Relaxed structures: GeSi7C2

Hydrostatic pressure was applied to GeSi7C2. The atoms and the lattice relaxed at each pressure.

GeSi7C2 (Imm2), at 1.5 GPa, relaxed in PBEsol (GPAW):
{"group": "Imm2", "cell": {"a": 3.409, "b": 18.449, "c": 4.876}, "sites": [["C", "4d", 0, 0.2875, 0.7408], ["Ge", "2a", 0, 0, 0.5542], ["Si", "2b", 0, 0.5, 0.7238], ["Si", "4d", 0, 0.1159, 0.7412], ["Si", "4d", 0, 0.2158, 0.4531], ["Si", "4d", 0, 0.3794, 0.5509]]}

GeSi7C2 (Imm2), at 1.5 GPa, relaxed in r2SCAN (our DFT code):
{"group": "Imm2", "cell": {"a": 3.482, "b": 18.17, "c": 4.923}, "sites": [["C", "4d", 0, 0.2887, 0.2597], ["Ge", "2a", 0, 0, 0.4575], ["Si", "2b", 0, 0.5, 0.2631], ["Si", "4d", 0, 0.1146, 0.2533], ["Si", "4d", 0, 0.2148, 0.5442], ["Si", "4d", 0, 0.3805, 0.4576]]}

GeSi7C2 (Imm2), at 1.5 GPa, relaxed in HSE12s (our DFT code):
{"group": "Imm2", "cell": {"a": 3.465, "b": 18.122, "c": 4.908}, "sites": [["C", "4d", 0, 0.2885, 0.7402], ["Ge", "2a", 0, 0, 0.5446], ["Si", "2b", 0, 0.5, 0.7366], ["Si", "4d", 0, 0.1152, 0.7465], ["Si", "4d", 0, 0.2152, 0.4543], ["Si", "4d", 0, 0.3801, 0.5433]]}

GeSi7C2 (Imm2), at 1.5 GPa, relaxed in HSE06 (our DFT code):
{"group": "Imm2", "cell": {"a": 3.47, "b": 18.151, "c": 4.913}, "sites": [["C", "4d", 0, 0.2885, 0.2596], ["Ge", "2a", 0, 0, 0.4554], ["Si", "2b", 0, 0.5, 0.2635], ["Si", "4d", 0, 0.1152, 0.2536], ["Si", "4d", 0, 0.2152, 0.5457], ["Si", "4d", 0, 0.3802, 0.4566]]}

GeSi7C2 (Imm2), at 3 GPa, relaxed in PBEsol (GPAW):
{"group": "Imm2", "cell": {"a": 2.957, "b": 20.286, "c": 4.677}, "sites": [["C", "4d", 0, 0.287, 0.7191], ["Ge", "2a", 0, 0, 0.6191], ["Si", "2b", 0, 0.5, 0.6658], ["Si", "4d", 0, 0.1173, 0.6977], ["Si", "4d", 0, 0.2184, 0.456], ["Si", "4d", 0, 0.3785, 0.6097]]}

GeSi7C2 (Imm2), at 6 GPa, relaxed in PBEsol (GPAW):
{"group": "Imm2", "cell": {"a": 2.925, "b": 20.277, "c": 4.611}, "sites": [["C", "4d", 0, 0.2876, 0.284], ["Ge", "2a", 0, 0, 0.3723], ["Si", "2b", 0, 0.5, 0.3367], ["Si", "4d", 0, 0.1171, 0.3056], ["Si", "4d", 0, 0.2185, 0.5441], ["Si", "4d", 0, 0.3792, 0.3868]]}
